Relaxed structures: SrNbO3

In SrNbO3, a fraction x of the Nb atoms was replaced by Ti. Every composition used one cell of 10 atoms with 2 of these sites, and the atoms and the lattice relaxed.

Sr2TiNbO6 (Fm-3m), relaxed in PBE (VASP):
{"group": "Fm-3m", "cell": {"a": 8.005}, "sites": [["Nb", "4b", 0, 0, 0.5], ["O", "24e", 0, 0, 0.2488], ["Sr", "8c", 0.25, 0.25, 0.25], ["Ti", "4a", 0, 0, 0]]}
